Relaxed structures: IrO2

Biaxial strain was applied to IrO2 in the (001) plane. Positive strain is tensile. The atoms and the rest of the lattice relaxed, so that the only stress is the imposed one.

IrO2 (P42/mnm), -2.4% biaxial strain in the (001) plane, relaxed in PBEsol:
{"group": "P4_2/mnm", "cell": {"a": 4.364, "c": 3.202}, "sites": [["Ir", "2a", 0, 0, 0], ["O", "4f", 0.1884, 0.8116, 0.5]]}

IrO2 (P42/mnm), -1.2% biaxial strain in the (001) plane, relaxed in PBEsol:
{"group": "P4_2/mnm", "cell": {"a": 4.418, "c": 3.178}, "sites": [["Ir", "2a", 0, 0, 0], ["O", "4f", 0.1898, 0.8102, 0.5]]}

IrO2 (P42/mnm), +1.2% biaxial strain in the (001) plane, relaxed in PBEsol:
{"group": "P4_2/mnm", "cell": {"a": 4.525, "c": 3.129}, "sites": [["Ir", "2a", 0, 0, 0], ["O", "4f", 0.1925, 0.8075, 0.5]]}

IrO2 (P42/mnm), +2.4% biaxial strain in the (001) plane, relaxed in PBEsol:
{"group": "P4_2/mnm", "cell": {"a": 4.579, "c": 3.104}, "sites": [["Ir", "2a", 0, 0, 0], ["O", "4f", 0.1938, 0.8062, 0.5]]}

IrO2 (P42/mnm), +2.4% biaxial strain in the (001) plane, relaxed in r2SCAN:
{"group": "P4_2/mnm", "cell": {"a": 4.595, "c": 3.113}, "sites": [["Ir", "2a", 0, 0, 0], ["O", "4f", 0.1939, 0.8061, 0.5]]}

IrO2 (P42/mnm), +2.4% biaxial strain in the (001) plane, other dimensions held, relaxed in PBEsol:
{"group": "P4_2/mnm", "cell": {"a": 4.579, "c": 3.154}, "sites": [["Ir", "2a", 0, 0, 0], ["O", "4f", 0.1924, 0.8076, 0.5]]}
